Computed properties of Ta2Nb3Ti2 (R-3m)

This crystal was built from Ta2W3Mo2 (R-3m) by replacing Mo by Ti, then replacing W by Nb.

Our DFT code relaxed the cell in r2SCAN, with our DFT code's soft PAW datasets, plane waves to 500 eV, Gaussian smearing of 0.1 eV. A copy was also relaxed with the hybrid HSE06 (our DFT code), PBEsol (Quantum ESPRESSO) and the machine-learned potential PET-OMat-S.

Computing times, on virtual CPUs of a shared AMD EPYC server
Method | k-points | One run
r2SCAN (our DFT code) | 11×11×11 | 1.8 min on 1 CPU
r2SCAN (VASP) | 11×11×11 | not given
PBEsol (Quantum ESPRESSO) | 11×11×11 | not given
OFR2 (VASP) | 11×11×11 | not given
r2SCAN+SOC (our DFT code) | 11×11×11 | 95 s on 4 CPUs
HSE06 (our DFT code) | 9×9×9 | 47 s on 12 CPUs
HISS (our DFT code) | 9×9×9 | 56 s on 12 CPUs
PET-OMat-S | n/a | under 1 s on 1 CPU
One run is the wall time to compute the 7-atom cell from scratch, at fixed geometry with those k-points, plus any analysis of its bands, orbitals and charges, which differs between methods.

HSE06 tends to make a metal's bands too wide and its moments too large, so a GGA is often nearer to measurement. The density of states is a broadened average over interpolated bands, and can be 20% or more from the value at the Fermi level itself.

The crystal is trigonal (R-3m). Its primitive cell in POSCAR format:
Ta2Nb3Ti2
1.0
-2.3139 4.0078 0
-2.3139 -4.0078 0
2.3139 -1.3359 6.6775
Ti Ta Nb
2 2 3
Direct
0.5767 0.2883 0.865
0.4233 0.7117 0.135
0.8562 0.4281 0.2843
0.1438 0.5719 0.7157
0 0 0
0.285 0.1425 0.4274
0.715 0.8575 0.5726

Property | r2SCAN | HSE06 | PBEsol | PET-OMat-S
Formation energy (eV/atom) | 0.061 | 0.086 | 0.047 | 0.050
Volume per atom (Å³) | 17.69 | 17.65 | 17.16 | 17.90
Bulk modulus (GPa) | n/a | n/a | n/a | 147
Density of states at E_F (states/eV per atom) | 1.63 | 1.15 | 1.69 | n/a
Shear modulus (GPa) | n/a | n/a | n/a | 19
Debye temperature from elasticity (K) | n/a | n/a | n/a | 181

It has no band gap in r2SCAN, and the states at the Fermi level are mainly Nb d, Ti d and Ta d. It has none in HSE06 or HISS either. rVV10 in our DFT code disagrees on the Debye temperature from elasticity, giving 235 K.

At 0 K, HSE06 finds a vibration that is very soft or unstable. In r2SCAN it is unstable against its elements.